Relaxed structures: Cu10Hg2Sb4S13

Biaxial strain was applied to Cu10Hg2Sb4S13 in the (001) plane. Positive strain is tensile. Indices refer to the conventional cell of the ordered crystal (I-42m). The atoms and the rest of the lattice relaxed, so that the only stress is the imposed one.

Cu10Hg2Sb4S13 (I-42m), relaxed in PBEsol (GPAW):
{"group": "I-42m", "cell": {"a": 10.285, "c": 10.655}, "sites": [["Cu", "4d", 0, 0.5, 0.25], ["Cu", "8f", 0, 0.2204, 0], ["Cu", "8g", 0, 0.268, 0.5], ["Hg", "4e", 0, 0, 0.2409], ["S", "2a", 0, 0, 0], ["S", "8i", 0.1326, 0.1326, 0.3884], ["S", "16j", 0.1086, 0.362, 0.1187], ["Sb", "8i", 0.2247, 0.2247, 0.7607]]}

Cu10Hg2Sb4S13 (I-42m), -2% biaxial strain in the (001) plane, relaxed in PBEsol (GPAW):
{"group": "I-42m", "cell": {"a": 10.078, "c": 10.947}, "sites": [["Cu", "4d", 0, 0.5, 0.25], ["Cu", "8f", 0, 0.2225, 0], ["Cu", "8g", 0, 0.2666, 0.5], ["Hg", "4e", 0, 0, 0.2356], ["S", "2a", 0, 0, 0], ["S", "8i", 0.1326, 0.1326, 0.3866], ["S", "16j", 0.1084, 0.363, 0.1192], ["Sb", "8i", 0.2233, 0.2233, 0.7597]]}

Cu10Hg2Sb4S13 (I-42m), -1% biaxial strain in the (001) plane, relaxed in PBEsol (GPAW):
{"group": "I-42m", "cell": {"a": 10.181, "c": 10.795}, "sites": [["Cu", "4d", 0, 0.5, 0.25], ["Cu", "8f", 0, 0.2212, 0], ["Cu", "8g", 0, 0.2673, 0.5], ["Hg", "4e", 0, 0, 0.2382], ["S", "2a", 0, 0, 0], ["S", "8i", 0.1325, 0.1325, 0.3874], ["S", "16j", 0.1084, 0.3625, 0.1189], ["Sb", "8i", 0.2241, 0.2241, 0.76]]}

Cu10Hg2Sb4S13 (I-42m), +1% biaxial strain in the (001) plane, relaxed in PBEsol (GPAW):
{"group": "I-42m", "cell": {"a": 10.387, "c": 10.523}, "sites": [["Cu", "4d", 0, 0.5, 0.25], ["Cu", "8f", 0, 0.2197, 0], ["Cu", "8g", 0, 0.2686, 0.5], ["Hg", "4e", 0, 0, 0.2437], ["S", "2a", 0, 0, 0], ["S", "8i", 0.1328, 0.1328, 0.3895], ["S", "16j", 0.1088, 0.3615, 0.1186], ["Sb", "8i", 0.2252, 0.2252, 0.7614]]}

Cu10Hg2Sb4S13 (I-42m), +2% biaxial strain in the (001) plane, relaxed in PBEsol (GPAW):
{"group": "I-42m", "cell": {"a": 10.49, "c": 10.391}, "sites": [["Cu", "4d", 0, 0.5, 0.25], ["Cu", "8f", 0, 0.2192, 0], ["Cu", "8g", 0, 0.2692, 0.5], ["Hg", "4e", 0, 0, 0.2465], ["S", "2a", 0, 0, 0], ["S", "8i", 0.133, 0.133, 0.3906], ["S", "16j", 0.109, 0.361, 0.1185], ["Sb", "8i", 0.2259, 0.2259, 0.7621]]}

Cu10Hg2Sb4S13 (I-42m), +2% biaxial strain in the (001) plane, other dimensions held, relaxed in PBEsol (GPAW):
{"group": "I-42m", "cell": {"a": 10.49, "c": 10.658}, "sites": [["Cu", "4d", 0, 0.5, 0.25], ["Cu", "8f", 0, 0.2205, 0], ["Cu", "8g", 0, 0.2674, 0.5], ["Hg", "4e", 0, 0, 0.2429], ["S", "2a", 0, 0, 0], ["S", "8i", 0.1323, 0.1323, 0.3883], ["S", "16j", 0.1088, 0.362, 0.1179], ["Sb", "8i", 0.2274, 0.2274, 0.7587]]}
